Relaxed structures: Sc3NbO

In Sc3NbO, a fraction x of the Nb atoms was replaced by Ta. Every composition used one cell of 10 atoms with 2 of these sites, and the atoms and the lattice relaxed.

Sc3NbO (Pm-3m), relaxed in MS-PBEl (VASP):
{"group": "Pm-3m", "cell": {"a": 4.455}, "sites": [["Nb", "1a", 0, 0, 0], ["O", "1b", 0.5, 0.5, 0.5], ["Sc", "3c", 0, 0.5, 0.5]]}

Sc3NbO (Pm-3m), relaxed in r2SCAN+rVV10 (our DFT code):
{"group": "Pm-3m", "cell": {"a": 4.413}, "sites": [["Nb", "1a", 0, 0, 0], ["O", "1b", 0.5, 0.5, 0.5], ["Sc", "3c", 0, 0.5, 0.5]]}

Sc3NbO (Pm-3m), relaxed in HSE06 (our DFT code):
{"group": "Pm-3m", "cell": {"a": 4.432}, "sites": [["Nb", "1a", 0, 0, 0], ["O", "1b", 0.5, 0.5, 0.5], ["Sc", "3c", 0, 0.5, 0.5]]}

Sc3NbO (Pm-3m), relaxed in optB88-vdW (SIESTA):
{"group": "Pm-3m", "cell": {"a": 4.418}, "sites": [["Nb", "1a", 0, 0, 0], ["O", "1b", 0.5, 0.5, 0.5], ["Sc", "3c", 0, 0.5, 0.5]]}

Sc6TaNbO2 (Fm-3m), relaxed in PBEsol (our DFT code):
{"group": "Fm-3m", "cell": {"a": 8.745}, "sites": [["Nb", "4b", 0, 0, 0.5], ["O", "8c", 0.25, 0.25, 0.25], ["Sc", "24d", 0, 0.25, 0.25], ["Ta", "4a", 0, 0, 0]]}

Sc6TaNbO2 (Fm-3m), relaxed in MS-PBEl (VASP):
{"group": "Fm-3m", "cell": {"a": 8.897}, "sites": [["Nb", "4b", 0, 0, 0.5], ["O", "8c", 0.25, 0.25, 0.25], ["Sc", "24d", 0, 0.25, 0.25], ["Ta", "4a", 0, 0, 0]]}

Sc6TaNbO2 (Fm-3m), relaxed in r2SCAN+rVV10 (our DFT code):
{"group": "Fm-3m", "cell": {"a": 8.819}, "sites": [["Nb", "4b", 0, 0, 0.5], ["O", "8c", 0.25, 0.25, 0.25], ["Sc", "24d", 0, 0.25, 0.25], ["Ta", "4a", 0, 0, 0]]}

Sc6TaNbO2 (Fm-3m), relaxed in HSE06 (our DFT code):
{"group": "Fm-3m", "cell": {"a": 8.86}, "sites": [["Nb", "4b", 0, 0, 0.5], ["O", "8c", 0.25, 0.25, 0.25], ["Sc", "24d", 0, 0.25, 0.25], ["Ta", "4a", 0, 0, 0]]}

Sc6TaNbO2 (Fm-3m), relaxed in optB88-vdW (SIESTA):
{"group": "Fm-3m", "cell": {"a": 8.827}, "sites": [["Nb", "4b", 0, 0, 0.5], ["O", "8c", 0.25, 0.25, 0.25], ["Sc", "24d", 0, 0.25, 0.25], ["Ta", "4a", 0, 0, 0]]}

Sc3TaO (Pm-3m), relaxed in HSE06 (our DFT code):
{"group": "Pm-3m", "cell": {"a": 4.428}, "sites": [["O", "1b", 0.5, 0.5, 0.5], ["Sc", "3c", 0, 0.5, 0.5], ["Ta", "1a", 0, 0, 0]]}
